Relaxed structures: Sc6GeAs2Te3

One point defect at a time was put into Sc6GeAs2Te3: Ge-on-Sc antisite (next to 2 As, 1 Ge and 3 Te); Te-on-Sc antisite (next to 1 As, 2 Ge and 3 Te); Te vacancy (site 1 of 2). The perfect cell has 36 atoms. Its lattice was held, and the atoms relaxed.

A neutral Ge-on-Sc antisite (next to 2 As, 1 Ge and 3 Te) in Sc6GeAs2Te3 (P-1), 36-atom cell, relaxed in r2SCAN:
36
Lattice="2.0481 3.9922 -7.8544 6.7762 1.9961 7.8609 8.8243 -5.9883 0.0064" pbc="T T T"
Te 7.583 0.003 -6.536
As 4.313 1.998 -5.231
Sc 6.906 1.999 -4.43
Te 9.859 -1.997 -3.915
Sc 12.789 -2.019 -3.365
Sc 3.959 0.037 -3.389
As 6.573 -0.002 -2.62
As 6.578 3.996 -2.632
Sc 9.192 -4.023 -1.821
Sc 9.196 0.029 -1.823
Sc 9.186 3.993 -1.798
Te 12.151 0.003 -1.315
Te 3.326 2 -1.313
Sc 6.219 -1.995 -0.795
Sc 15.066 -0.024 -0.772
Sc 6.244 2.016 -0.777
Ge 8.779 -1.999 -0.019
Ge 0.015 0.003 -0.005
Ge 8.84 1.993 -0.002
Sc 2.593 -0.013 0.783
Sc 11.415 2.008 0.788
Ge 11.092 -1.99 0.915
Te 14.388 -1.995 1.319
Te 5.534 -0.004 1.314
Sc 8.477 -4.013 1.81
Sc 8.477 0.016 1.805
Sc 8.462 3.994 1.802
As 11.105 -4.003 2.626
As 11.104 0.01 2.633
Sc 13.708 -0.004 3.425
Sc 4.888 2 3.415
Te 7.812 -1.988 3.914
Te 7.813 1.987 3.926
Sc 10.749 -2.013 4.453
As 13.351 -1.998 5.243
Te 10.082 -0.003 6.54

A neutral Ge-on-Sc antisite (next to 2 As, 1 Ge and 3 Te) in Sc6GeAs2Te3 (P-1), 36-atom cell, relaxed in PBEsol:
36
Lattice="2.0247 3.9393 -7.7569 6.6876 1.9697 7.7603 8.7123 -5.909 0.0033" pbc="T T T"
Te 7.493 0.002 -6.458
As 4.252 1.972 -5.165
Sc 6.82 1.973 -4.383
Te 9.738 -1.97 -3.871
Sc 12.629 -1.99 -3.329
Sc 3.906 0.037 -3.342
As 6.489 0.001 -2.585
As 6.497 3.941 -2.596
Sc 9.08 -3.973 -1.819
Sc 9.084 0.033 -1.821
Sc 9.077 3.939 -1.795
Te 11.989 -0.015 -1.28
Te 3.275 1.992 -1.276
Sc 6.126 -1.969 -0.787
Sc 14.865 -0.023 -0.768
Sc 6.154 1.988 -0.767
Ge 8.664 -1.972 -0.032
Ge 0.015 0.001 -0.005
Ge 8.728 1.969 -0.005
Sc 2.574 -0.022 0.769
Sc 11.284 1.99 0.776
Ge 10.99 -1.961 0.877
Te 14.169 -1.968 1.293
Te 5.467 -0.004 1.296
Sc 8.368 -3.959 1.795
Sc 8.367 0.014 1.789
Sc 8.341 3.941 1.79
As 10.971 -3.948 2.584
As 10.967 0.009 2.596
Sc 13.541 0.001 3.383
Sc 4.836 1.969 3.374
Te 7.712 -1.961 3.858
Te 7.716 1.96 3.872
Sc 10.608 -1.988 4.399
As 13.18 -1.974 5.176
Te 9.946 -0.004 6.452

A neutral Te-on-Sc antisite (next to 1 As, 2 Ge and 3 Te) in Sc6GeAs2Te3 (P-1), 36-atom cell, relaxed in r2SCAN:
36
Lattice="2.0481 3.9922 -7.8544 6.7762 1.9961 7.8609 8.8243 -5.9883 0.0064" pbc="T T T"
Te 7.59 0.008 -6.585
As 4.32 1.989 -5.235
Sc 6.898 2.003 -4.451
Te 9.864 -1.968 -3.924
Sc 12.778 -2.015 -3.42
Sc 3.976 0.012 -3.416
As 6.592 -0.021 -2.658
As 6.58 4.01 -2.661
Sc 9.204 3.906 -1.852
Sc 9.205 0.078 -1.842
Te 12.153 0.013 -1.319
Te 3.444 1.993 -1.327
Te 8.856 -3.96 -1.093
Sc 6.338 -2.089 -0.883
Sc 15.145 0.072 -0.869
Sc 6.29 1.993 -0.823
Ge 8.836 2.014 0.033
Ge 8.846 -1.703 0.131
Ge 8.858 5.703 0.089
Sc 11.443 -1.985 0.77
Sc 2.637 -0.029 0.78
Sc 11.409 2.006 0.786
Te 14.367 -1.98 1.262
Te 5.544 -0.032 1.261
Sc 8.464 -4.038 1.823
Sc 8.434 0.137 1.943
Sc 8.436 3.92 1.975
As 11.069 -4.01 2.573
As 11.087 0.019 2.606
Sc 4.857 1.985 3.337
Sc 13.69 -0.01 3.367
Te 7.762 -2.009 3.872
Te 7.79 2.011 4.01
Sc 10.622 -1.996 4.361
As 13.157 -2.018 5.003
Te 10.11 -0.017 6.534

A neutral Te-on-Sc antisite (next to 1 As, 2 Ge and 3 Te) in Sc6GeAs2Te3 (P-1), 36-atom cell, relaxed in PBEsol:
36
Lattice="2.0247 3.9393 -7.7569 6.6876 1.9697 7.7603 8.7123 -5.909 0.0033" pbc="T T T"
Te 7.503 0.016 -6.514
As 4.259 1.965 -5.172
Sc 6.811 1.976 -4.402
Te 9.733 -1.958 -3.866
Sc 12.616 -1.982 -3.379
Sc 3.92 0.006 -3.374
As 6.507 -0.014 -2.627
As 6.497 3.951 -2.626
Sc 9.092 3.842 -1.857
Sc 9.09 0.079 -1.839
Te 11.99 0.009 -1.297
Te 3.356 1.966 -1.313
Te 8.748 -3.894 -1.155
Sc 6.224 -2.045 -0.881
Sc 14.919 0.052 -0.86
Sc 6.193 1.966 -0.814
Ge 8.721 1.985 0.03
Ge 8.728 -1.685 0.137
Ge 8.749 5.641 0.071
Sc 11.314 -1.967 0.773
Sc 2.62 -0.016 0.785
Sc 11.279 1.974 0.784
Te 14.193 -1.955 1.238
Te 5.489 -0.044 1.231
Sc 8.357 -3.988 1.791
Sc 8.324 0.145 1.945
Sc 8.327 3.868 1.95
As 10.927 -3.95 2.552
As 10.941 0.009 2.579
Sc 13.519 0.012 3.303
Sc 4.801 1.935 3.276
Te 7.674 -1.99 3.807
Te 7.681 2.011 3.989
Sc 10.503 -1.969 4.338
As 13.055 -1.997 4.938
Te 9.971 -0.014 6.461

A neutral Te vacancy (site 1 of 2) in Sc6GeAs2Te3 (P-1), 36-atom cell, relaxed in r2SCAN:
{"group": "P-1", "cell": {"a": 9.046, "b": 10.569, "c": 10.664, "alpha": 64.85, "beta": 86.5, "gamma": 65.33}, "sites": [["As", "2i", 0.0569, 0.7779, 0.0551], ["As", "2i", 0.2776, 0.887, 0.2776], ["As", "2i", 0.3899, 0.4443, 0.3882], ["Ge", "1f", 0.5, 0, 0.5], ["Ge", "2i", 0.1655, 0.3328, 0.1658], ["Sc", "2i", 0.0364, 0.0285, 0.82], ["Sc", "2i", 0.0784, 0.5238, 0.2894], ["Sc", "2i", 0.1471, 0.5824, 0.9309], ["Sc", "2i", 0.186, 0.0827, 0.4041], ["Sc", "2i", 0.2578, 0.1408, 0.0426], ["Sc", "2i", 0.2988, 0.6362, 0.515], ["Sc", "2i", 0.3678, 0.6958, 0.1542], ["Sc", "2i", 0.4089, 0.1915, 0.6249], ["Sc", "2i", 0.4782, 0.2494, 0.2639], ["Te", "2i", 0.0543, 0.2793, 0.5569], ["Te", "2i", 0.1703, 0.8299, 0.6701], ["Te", "2i", 0.2813, 0.3884, 0.7795], ["Te", "2i", 0.3893, 0.94, 0.8914]]}

A neutral Te vacancy (site 1 of 2) in Sc6GeAs2Te3 (P-1), 36-atom cell, relaxed in PBEsol:
{"group": "P-1", "cell": {"a": 8.932, "b": 10.432, "c": 10.527, "alpha": 64.86, "beta": 86.55, "gamma": 65.33}, "sites": [["As", "2i", 0.0571, 0.7775, 0.055], ["As", "2i", 0.2778, 0.887, 0.2777], ["As", "2i", 0.3898, 0.4442, 0.3881], ["Ge", "1f", 0.5, 0, 0.5], ["Ge", "2i", 0.1647, 0.333, 0.1657], ["Sc", "2i", 0.0371, 0.0284, 0.8197], ["Sc", "2i", 0.0775, 0.5246, 0.2903], ["Sc", "2i", 0.1492, 0.5824, 0.9303], ["Sc", "2i", 0.1847, 0.0821, 0.4048], ["Sc", "2i", 0.2586, 0.1401, 0.0418], ["Sc", "2i", 0.2984, 0.6361, 0.5156], ["Sc", "2i", 0.3688, 0.6959, 0.1538], ["Sc", "2i", 0.4079, 0.1922, 0.6256], ["Sc", "2i", 0.4793, 0.2499, 0.2628], ["Te", "2i", 0.0543, 0.2793, 0.5567], ["Te", "2i", 0.1698, 0.8305, 0.6695], ["Te", "2i", 0.2804, 0.3883, 0.7793], ["Te", "2i", 0.3894, 0.9406, 0.891]]}
